Relaxed structures: BiSbSeTe2

One point defect at a time was put into strained BiSbSeTe2: Bi-on-Sb antisite; Bi vacancy; Sb-on-Bi antisite. The perfect cell has 35 atoms. Its lattice was held, and the atoms relaxed.

BiSbSeTe2 (R3m), under +2.4% of biaxial strain in the (0001) plane, relaxed in PBE+D3(BJ) (VASP):
{"group": "R3m", "cell": {"a": 4.346, "c": 28.719}, "sites": [["Bi", "3a", 0, 0, 0.6059], ["Sb", "3a", 0, 0, 0.3947], ["Se", "3a", 0, 0, 0.0019], ["Te", "3a", 0, 0, 0.2112], ["Te", "3a", 0, 0, 0.7863]]}

A neutral Bi-on-Sb antisite in BiSbSeTe2 (R3m), under +2.4% of biaxial strain in the (0001) plane, 35-atom cell, relaxed in PBE+D3(BJ) (VASP):
{"group": "R3", "cell": {"a": 11.497, "c": 28.719}, "sites": [["Bi", "3a", 0, 0, 0.5378], ["Bi", "3a", 0, 0, 0.7486], ["Bi", "9b", 0.048, 0.8099, 0.4153], ["Bi", "9b", 0.1443, 0.4283, 0.7486], ["Sb", "9b", 0.0455, 0.8088, 0.2043], ["Sb", "9b", 0.1439, 0.4294, 0.5376], ["Se", "3a", 0, 0, 0.1445], ["Se", "9b", 0.0465, 0.8093, 0.8113], ["Se", "9b", 0.1418, 0.4272, 0.1442], ["Te", "3a", 0, 0, 0.3539], ["Te", "3a", 0, 0, 0.9293], ["Te", "9b", 0.049, 0.804, 0.5968], ["Te", "9b", 0.0496, 0.8113, 0.0209], ["Te", "9b", 0.1421, 0.429, 0.9292], ["Te", "9b", 0.1429, 0.429, 0.3538]]}

A neutral Bi vacancy in BiSbSeTe2 (R3m), under +2.4% of biaxial strain in the (0001) plane, 35-atom cell, spin-polarized, relaxed in PBE+D3(BJ) (VASP):
{"group": "R3", "cell": {"a": 11.497, "c": 28.719}, "sites": [["Bi", "9b", 0.0542, 0.811, 0.5565], ["Bi", "9b", 0.1392, 0.4252, 0.8898], ["Sb", "3a", 0, 0, 0.6794], ["Sb", "9b", 0.035, 0.7988, 0.3471], ["Sb", "9b", 0.1403, 0.4275, 0.6811], ["Se", "3a", 0, 0, 0.2892], ["Se", "9b", 0.0512, 0.8014, 0.956], ["Se", "9b", 0.1459, 0.4287, 0.2877], ["Te", "3a", 0, 0, 0.0718], ["Te", "3a", 0, 0, 0.4965], ["Te", "9b", 0.0447, 0.8072, 0.1627], ["Te", "9b", 0.0507, 0.8117, 0.7389], ["Te", "9b", 0.1372, 0.4247, 0.0749], ["Te", "9b", 0.1431, 0.4313, 0.4958]]}

A neutral Sb-on-Bi antisite in BiSbSeTe2 (R3m), under +2.4% of biaxial strain in the (0001) plane, 35-atom cell, relaxed in PBE+D3(BJ) (VASP):
{"group": "R3", "cell": {"a": 11.497, "c": 28.719}, "sites": [["Bi", "9b", 0.0476, 0.8089, 0.5584], ["Bi", "9b", 0.1438, 0.4277, 0.8918], ["Sb", "3a", 0, 0, 0.6802], ["Sb", "3a", 0, 0, 0.8916], ["Sb", "9b", 0.0457, 0.8076, 0.3467], ["Sb", "9b", 0.1426, 0.4287, 0.6802], ["Se", "3a", 0, 0, 0.2874], ["Se", "9b", 0.0473, 0.8106, 0.9538], ["Se", "9b", 0.1432, 0.428, 0.2874], ["Te", "3a", 0, 0, 0.0719], ["Te", "3a", 0, 0, 0.497], ["Te", "9b", 0.0481, 0.8095, 0.7384], ["Te", "9b", 0.0489, 0.8103, 0.1636], ["Te", "9b", 0.1412, 0.4287, 0.072], ["Te", "9b", 0.1483, 0.4355, 0.4981]]}
